Relaxed structures: In2Ga5N4As3

In In2Ga5N4As3, every Ga atom was replaced by B or Al. Each began in the structure of In2Ga5N4As3, and the atoms and the lattice relaxed within its symmetry.

In2Ga5N4As3 (Cm), relaxed in OFR2 (VASP):
{"group": "Cm", "cell": {"a": 15.739, "b": 3.583, "c": 8.879, "beta": 111.67}, "sites": [["As", "2a", 0.0006, 0, 0.7273], ["As", "2a", 0.1412, 0, 0.1827], ["As", "2a", 0.3458, 0.5, 0.3235], ["Ga", "2a", 0.093, 0.5, 0.7015], ["Ga", "2a", 0.1588, 0, 0.4678], ["Ga", "2a", 0.2091, 0.5, 0.0861], ["Ga", "2a", 0.2816, 0, 0.8598], ["Ga", "2a", 0.3353, 0.5, 0.589], ["In", "2a", 0.4573, 0, 0.3008], ["In", "2a", 0.4728, 0.5, 0.9936], ["N", "2a", 0.0998, 0.5, 0.4841], ["N", "2a", 0.2176, 0.5, 0.8725], ["N", "2a", 0.283, 0, 0.6352], ["N", "2a", 0.4043, 0, 0.0261]]}

In2B5N4As3 (Cm), unstable to distortion according to a learned potential, relaxed in PBEsol (our DFT code):
{"group": "Cm", "cell": {"a": 19.695, "b": 2.706, "c": 7.104, "beta": 110.86}, "sites": [["As", "2a", 0.1703, 0, 0.6855], ["As", "2a", 0.3461, 0.5, 0.8467], ["As", "2a", 0.4348, 0.5, 0.6541], ["B", "2a", 0.221, 0, 0.9915], ["B", "2a", 0.2347, 0.5, 0.3188], ["B", "2a", 0.2714, 0, 0.6478], ["B", "2a", 0.3335, 0.5, 0.1392], ["B", "2a", 0.3569, 0, 0.4462], ["In", "2a", 0.0826, 0, 0.0885], ["In", "2a", 0.4982, 0, 0.352], ["N", "2a", 0.1591, 0.5, 0.2924], ["N", "2a", 0.2478, 0.5, 0.1021], ["N", "2a", 0.2785, 0, 0.4422], ["N", "2a", 0.3652, 0, 0.243]]}

In2B5N4As3 (Cm), unstable to distortion according to a learned potential, relaxed in HSE06 (our DFT code):
{"group": "Cm", "cell": {"a": 20.02, "b": 2.735, "c": 7.108, "beta": 106.99}, "sites": [["As", "2a", 0.0725, 0, 0.8177], ["As", "2a", 0.1567, 0, 0.1622], ["As", "2a", 0.3238, 0.5, 0.3171], ["B", "2a", 0.1464, 0.5, 0.745], ["B", "2a", 0.1666, 0, 0.4786], ["B", "2a", 0.2281, 0.5, 0.0952], ["B", "2a", 0.2648, 0, 0.8314], ["B", "2a", 0.2735, 0.5, 0.5278], ["In", "2a", 0.0074, 0.5, 0.3932], ["In", "2a", 0.4166, 0.5, 0.9613], ["N", "2a", 0.1366, 0.5, 0.526], ["N", "2a", 0.2216, 0.5, 0.8791], ["N", "2a", 0.2486, 0, 0.5897], ["N", "2a", 0.3367, 0, 0.9259]]}

In2Al5N4As3 (Cm), relaxed in PBEsol (our DFT code):
{"group": "Cm", "cell": {"a": 15.427, "b": 3.521, "c": 8.828, "beta": 111.13}, "sites": [["Al", "2a", 0.0977, 0.5, 0.7019], ["Al", "2a", 0.1584, 0, 0.474], ["Al", "2a", 0.2095, 0.5, 0.0778], ["Al", "2a", 0.2814, 0, 0.8572], ["Al", "2a", 0.3305, 0.5, 0.5942], ["As", "2a", 0.1427, 0, 0.1866], ["As", "2a", 0.3431, 0.5, 0.3258], ["As", "2a", 0.499, 0.5, 0.7209], ["In", "2a", 0.459, 0, 0.3], ["In", "2a", 0.473, 0.5, 0.9917], ["N", "2a", 0.1063, 0.5, 0.4915], ["N", "2a", 0.2186, 0.5, 0.8702], ["N", "2a", 0.2815, 0, 0.6367], ["N", "2a", 0.3995, 0, 0.0215]]}

In2Al5N4As3 (Cm), relaxed in OFR2 (VASP):
{"group": "Cm", "cell": {"a": 15.449, "b": 3.527, "c": 8.817, "beta": 111.07}, "sites": [["Al", "2a", 0.0973, 0.5, 0.7025], ["Al", "2a", 0.1586, 0, 0.4734], ["Al", "2a", 0.2097, 0.5, 0.0801], ["Al", "2a", 0.2811, 0, 0.857], ["Al", "2a", 0.3317, 0.5, 0.5933], ["As", "2a", 0.1417, 0, 0.1855], ["As", "2a", 0.344, 0.5, 0.3255], ["As", "2a", 0.4994, 0.5, 0.7215], ["In", "2a", 0.4588, 0, 0.3002], ["In", "2a", 0.4726, 0.5, 0.991], ["N", "2a", 0.1059, 0.5, 0.4915], ["N", "2a", 0.2183, 0.5, 0.871], ["N", "2a", 0.2817, 0, 0.6362], ["N", "2a", 0.3993, 0, 0.0213]]}

In2Al5N4As3 (Cm), relaxed in HSE06 (our DFT code):
{"group": "Cm", "cell": {"a": 15.279, "b": 3.564, "c": 8.782, "beta": 110.59}, "sites": [["Al", "2a", 0.098, 0.5, 0.7026], ["Al", "2a", 0.1585, 0, 0.4731], ["Al", "2a", 0.2093, 0.5, 0.0803], ["Al", "2a", 0.2817, 0, 0.8575], ["Al", "2a", 0.3307, 0.5, 0.5913], ["As", "2a", 0.1413, 0, 0.1849], ["As", "2a", 0.3449, 0.5, 0.3243], ["As", "2a", 0.4999, 0.5, 0.7221], ["In", "2a", 0.4582, 0, 0.3022], ["In", "2a", 0.4715, 0.5, 0.9919], ["N", "2a", 0.1065, 0.5, 0.4914], ["N", "2a", 0.2187, 0.5, 0.8715], ["N", "2a", 0.2812, 0, 0.6358], ["N", "2a", 0.3996, 0, 0.0212]]}

In2Al5N4As3 (Cm), held on the lattice of In2Ga5N4As3, relaxed in r2SCAN (our DFT code):
{"group": "Cm", "cell": {"a": 15.708, "b": 3.603, "c": 8.885, "beta": 111.44}, "sites": [["Al", "2a", 0.0972, 0.5, 0.7029], ["Al", "2a", 0.1583, 0, 0.4741], ["Al", "2a", 0.2088, 0.5, 0.0807], ["Al", "2a", 0.282, 0, 0.8571], ["Al", "2a", 0.3322, 0.5, 0.5921], ["As", "2a", 0.0004, 0, 0.723], ["As", "2a", 0.142, 0, 0.185], ["As", "2a", 0.345, 0.5, 0.324], ["In", "2a", 0.4566, 0, 0.2999], ["In", "2a", 0.4727, 0.5, 0.9923], ["N", "2a", 0.1059, 0.5, 0.493], ["N", "2a", 0.2179, 0.5, 0.8724], ["N", "2a", 0.281, 0, 0.6352], ["N", "2a", 0.4001, 0, 0.0184]]}

In2Al5N4As3 (Cm), held on the lattice of In2Ga5N4As3, relaxed in PBEsol (our DFT code):
{"group": "Cm", "cell": {"a": 15.766, "b": 3.573, "c": 8.896, "beta": 111.84}, "sites": [["Al", "2a", 0.0974, 0.5, 0.7019], ["Al", "2a", 0.1579, 0, 0.4746], ["Al", "2a", 0.2088, 0.5, 0.0777], ["Al", "2a", 0.282, 0, 0.8576], ["Al", "2a", 0.331, 0.5, 0.5943], ["As", "2a", 0.1432, 0, 0.1861], ["As", "2a", 0.3436, 0.5, 0.3252], ["As", "2a", 0.4997, 0.5, 0.7217], ["In", "2a", 0.4572, 0, 0.2994], ["In", "2a", 0.4734, 0.5, 0.9925], ["N", "2a", 0.1055, 0.5, 0.4917], ["N", "2a", 0.2185, 0.5, 0.8709], ["N", "2a", 0.2812, 0, 0.6364], ["N", "2a", 0.4008, 0, 0.02]]}

In2Al5N4As3 (Cm), held on the lattice of In2Ga5N4As3, relaxed in HSE06 (our DFT code):
{"group": "Cm", "cell": {"a": 15.672, "b": 3.609, "c": 8.881, "beta": 111.45}, "sites": [["Al", "2a", 0.0975, 0.5, 0.7026], ["Al", "2a", 0.1581, 0, 0.4739], ["Al", "2a", 0.2085, 0.5, 0.08], ["Al", "2a", 0.2825, 0, 0.8577], ["Al", "2a", 0.3317, 0.5, 0.5912], ["As", "2a", 0.0005, 0, 0.7233], ["As", "2a", 0.142, 0, 0.1848], ["As", "2a", 0.3453, 0.5, 0.3235], ["In", "2a", 0.4562, 0, 0.3012], ["In", "2a", 0.4724, 0.5, 0.9927], ["N", "2a", 0.1052, 0.5, 0.4919], ["N", "2a", 0.2182, 0.5, 0.8722], ["N", "2a", 0.2809, 0, 0.6353], ["N", "2a", 0.4009, 0, 0.0195]]}
